Relaxed structures: Au3Cu4

Biaxial strain was applied to Au3Cu4 in the (001) plane. Positive strain is tensile. Indices refer to the conventional cell of the ordered crystal (Imm2). On the tetragonal axes of the simpler crystal in which Cu and Au aren't told apart, (001) is of the type {100}. The atoms and the rest of the lattice relaxed, so that the only stress is the imposed one.

Au3Cu4 (Imm2), -2% biaxial strain in the (001) plane, relaxed in PBEsol (Quantum ESPRESSO) (doubtful):
{"group": "Imm2", "cell": {"a": 2.713, "b": 3.404, "c": 20.789}, "sites": [["Au", "2a", 0, 0, 0.1487], ["Au", "2a", 0, 0, 0.2938], ["Au", "2a", 0, 0, 0.5582], ["Cu", "2a", 0, 0, 0.4262], ["Cu", "2a", 0, 0, 0.7208], ["Cu", "2a", 0, 0, 0.8662], ["Cu", "2a", 0, 0, 0.9862]]}

Au3Cu4 (Imm2), -1% biaxial strain in the (001) plane, relaxed in PBEsol (Quantum ESPRESSO) (doubtful):
{"group": "Imm2", "cell": {"a": 2.74, "b": 3.439, "c": 20.463}, "sites": [["Au", "2a", 0, 0, 0.1486], ["Au", "2a", 0, 0, 0.2936], ["Au", "2a", 0, 0, 0.5584], ["Cu", "2a", 0, 0, 0.4262], ["Cu", "2a", 0, 0, 0.7206], ["Cu", "2a", 0, 0, 0.8658], ["Cu", "2a", 0, 0, 0.9869]]}

Au3Cu4 (Imm2), +1% biaxial strain in the (001) plane, relaxed in PBEsol (Quantum ESPRESSO) (doubtful):
{"group": "Imm2", "cell": {"a": 2.796, "b": 3.508, "c": 19.864}, "sites": [["Au", "2a", 0, 0, 0.1484], ["Au", "2a", 0, 0, 0.2931], ["Au", "2a", 0, 0, 0.5592], ["Cu", "2a", 0, 0, 0.4262], ["Cu", "2a", 0, 0, 0.7201], ["Cu", "2a", 0, 0, 0.8647], ["Cu", "2a", 0, 0, 0.9884]]}

Au3Cu4 (Imm2), +2% biaxial strain in the (001) plane, relaxed in PBEsol (Quantum ESPRESSO) (doubtful):
{"group": "Imm2", "cell": {"a": 2.824, "b": 3.543, "c": 19.585}, "sites": [["Au", "2a", 0, 0, 0.148], ["Au", "2a", 0, 0, 0.2929], ["Au", "2a", 0, 0, 0.5597], ["Cu", "2a", 0, 0, 0.4263], ["Cu", "2a", 0, 0, 0.7196], ["Cu", "2a", 0, 0, 0.8642], ["Cu", "2a", 0, 0, 0.9893]]}

Au3Cu4 (Imm2), +2% biaxial strain in the (001) plane, other dimensions held, relaxed in PBEsol (Quantum ESPRESSO) (doubtful):
{"group": "Imm2", "cell": {"a": 2.824, "b": 3.543, "c": 20.134}, "sites": [["Au", "2a", 0, 0, 0.1486], ["Au", "2a", 0, 0, 0.2932], ["Au", "2a", 0, 0, 0.559], ["Cu", "2a", 0, 0, 0.4261], ["Cu", "2a", 0, 0, 0.7202], ["Cu", "2a", 0, 0, 0.8646], ["Cu", "2a", 0, 0, 0.9882]]}
